Tetragonal Zr2IrPd3Si4 from first principles

This crystal was modelled from Zr2IrNi3Si4 (P-4m2) by replacing Ni by Pd.

Method
We optimised the atoms and lattice with plane-wave r2SCAN in VASP, keeping the symmetry. For comparison we relaxed it with the machine-learned potential PET-OMat-S.

Computing times, on virtual CPUs of a shared Intel Xeon server
Method | k-points | One run
r2SCAN (VASP) | 8×8×4 | 2.6 min on 4 CPUs
r2SCAN+rVV10 (VASP) | 8×8×4 | 7.9 min on 2 CPUs
PET-OMat-S | n/a | under 1 s on 1 CPU
One run is the wall time to compute the 10-atom cell from scratch, at fixed geometry with those k-points, plus any analysis of its bands, orbitals and charges, which differs between methods.

The density of states is a broadened average over interpolated bands, and can be 20% or more from the value at the Fermi level itself.

Structure
The crystal is tetragonal, P-4m2 (No. 115), with a = 3.857 Å, c = 10.685 Å. Its sites are Si 1c (1/2, 1/2, 1/2), 1d (0, 0, 1/2), 2g (1/2, 0, 0.1402); Pd 1a (0, 0, 0), 2g (1/2, 0, 0.3600); Zr 2g (0, 1/2, 0.2233); Ir 1b (1/2, 1/2, 0).

Properties
Method | Formation energy (eV/atom) | Volume per atom (Å³) | Bulk modulus (GPa) | Density of states at E_F (states/eV per atom)
r2SCAN | −0.805 | 15.89 | n/a | 0.24
PET-OMat-S | −0.764 | 16.08 | 167 | n/a

It has no band gap in r2SCAN, and the states at the Fermi level are mainly Zr d, Pd d and Ir d.

Stability
At 0 K, PET-OMat-S finds no imaginary vibration in a supercell of 40 atoms.